Relaxed structures: SrMoO4

A uniaxial stress strained SrMoO4 along [001]. Positive strain is tensile. The atoms and the rest of the lattice relaxed, so that the only stress is the imposed one.

SrMoO4 (I41/a), +1% uniaxial strain along [001], relaxed in PBE (VASP):
{"group": "I4_1/a", "origin": 2, "cell": {"a": 5.456, "c": 12.316}, "sites": [["Mo", "4a", 0, 0.25, 0.125], ["O", "16f", 0.1333, 0.4885, 0.2049], ["Sr", "4b", 0, 0.25, 0.625]]}

SrMoO4 (I41/a), +2% uniaxial strain along [001], relaxed in PBE (VASP):
{"group": "I4_1/a", "origin": 2, "cell": {"a": 5.442, "c": 12.438}, "sites": [["Mo", "4a", 0, 0.25, 0.125], ["O", "16f", 0.1329, 0.4893, 0.2043], ["Sr", "4b", 0, 0.25, 0.625]]}

SrMoO4 (I41/a), +3% uniaxial strain along [001], relaxed in PBE (VASP):
{"group": "I4_1/a", "origin": 2, "cell": {"a": 5.43, "c": 12.56}, "sites": [["Mo", "4a", 0, 0.25, 0.125], ["O", "16f", 0.1325, 0.4901, 0.2036], ["Sr", "4b", 0, 0.25, 0.625]]}

SrMoO4 (I41/a), +3% uniaxial strain along [001], other dimensions held, relaxed in PBE (VASP):
{"group": "I4_1/a", "origin": 2, "cell": {"a": 5.469, "c": 12.56}, "sites": [["Mo", "4a", 0, 0.25, 0.125], ["O", "16f", 0.1311, 0.4891, 0.2035], ["Sr", "4b", 0, 0.25, 0.625]]}
